Crystal record: Co2Fe5Pd3 (P2/m)

This crystal was derived from Mn2Fe5Ni3 (P2/m; itself made from NiFe by substitution) by replacing Ni by Pd, then replacing Mn by Co.

PBEsol: plane-wave DFT (our DFT code), gave the structure
HSE06: hybrid DFT (our DFT code), relaxed for itself
SevenNet-l3i5: machine-learned potential, relaxed for itself

Computing times, on virtual CPUs of a shared AMD EPYC server
Method | k-points | One run
PBEsol (our DFT code) | 7×11×3 | 2.4 min on 1 CPU
r2SCAN (VASP) | 7×11×3 | not given
HSE06 (our DFT code) | 7×10×3 | 1.8 min on 12 CPUs
SevenNet-l3i5 | n/a | under 1 s on 1 CPU
One run is the wall time to compute the 10-atom cell from scratch, at fixed geometry with those k-points, plus any analysis of its bands, orbitals and charges, which differs between methods.

HSE06 tends to make a metal's bands too wide and its moments too large, so a GGA is often nearer to measurement. The density of states is a broadened average over interpolated bands, and can be 20% or more from the value at the Fermi level itself. Bulk Co2Fe5Pd3 was computed with parallel spins. At its relaxed geometry under PBEsol, the lower of two antiparallel starts ends about 25 meV per magnetic atom higher, and no other order was tried.

The crystal is monoclinic (P2/m). Its primitive cell in fractional coordinates:
a, b, c = 4.397, 2.685, 10.487 Å; α, β, γ = 90°, 92.86°, 90°
Co 0.7542 0.5 0.4068
Co 0.2458 0.5 0.5932
Fe 0.7561 0 0.5914
Fe 0.121 0 0.7858
Fe 0.5 0 0
Fe 0.879 0 0.2142
Fe 0.2439 0 0.4086
Pd 0.6181 0.5 0.7937
Pd 0 0.5 0
Pd 0.3819 0.5 0.2063

Property | PBEsol | HSE06 | SevenNet-l3i5
Formation energy (eV/atom) | 0.034 | −0.349 | −0.107
Spin moment per atom (μB) | 1.83 | 2.16 | n/a
Volume per atom (Å³) | 12.37 | 13.38 | 13.00
Bulk modulus (GPa) | n/a | n/a | 147
Density of states at E_F (states/eV per atom) | 0.80 | 0.20 | n/a

It has no band gap in PBEsol, and the states at the Fermi level are mainly Fe d and Co d. It has none in HSE06 either. The hybrid HISS in our DFT code has no result, as its relaxation didn't settle in 14 steps.

At 0 K, SevenNet-l3i5 finds it unstable, with imaginary vibration at the zone centre (down to 26i cm⁻¹). In PBEsol it is unstable against its elements.